Tetragonal Y4SiSe3 from first principles

The starting structure is a calculated one, made by putting other elements into a structure from the Materials Project or the Crystallography Open Database and relaxing it with the learned potential PET-OMat.

We optimised the atoms and lattice with plane-wave PBEsol in our DFT code, keeping the symmetry. For comparison we relaxed it with the machine-learned potential PET-OMat-S.

Computing times, on virtual CPUs of a shared AMD EPYC server
Method | k-points | One run
PBEsol (our DFT code) | 9×9×9 | 29 s on 2 CPUs
r2SCAN (VASP) | 9×9×9 | not given
HLE17 (VASP) | 9×9×9 | not given
r2SCAN+SOC (VASP) | 9×9×9 | not given
HSE06 (our DFT code) | 7×7×7 | 2.5 min on 8 CPUs
PET-OMat-S | n/a | under 1 s on 1 CPU
One run is the wall time to compute the 8-atom cell from scratch, at fixed geometry with those k-points, plus any analysis of its bands, orbitals and charges, which differs between methods.

The density of states is a broadened average over interpolated bands, and can be 20% or more from the value at the Fermi level itself.

The crystal is tetragonal (I4/mmm). Its primitive cell in POSCAR format:
Y4SiSe3
1.0
-2.852 2.852 5.7368
2.852 -2.852 5.7368
2.852 2.852 -5.7368
Si Se Y
1 3 4
Direct
0 0 0
0.5 0.5 0
0.75 0.25 0.5
0.25 0.75 0.5
0.5 0 0.5
0 0.5 0.5
0.2424 0.2424 0
0.7576 0.7576 0

Property | PBEsol | PET-OMat-S
Formation energy (eV/atom) | −1.683 | −1.618
Volume per atom (Å³) | 23.33 | 24.32
Bulk modulus (GPa) | n/a | 72
Density of states at E_F (states/eV per atom) | 0.34 | n/a

It has no band gap in PBEsol, and the states at the Fermi level are mainly Y d. It has none in HSE06 either.

At 0 K, PET-OMat-S finds no imaginary vibration in a supercell of 64 atoms.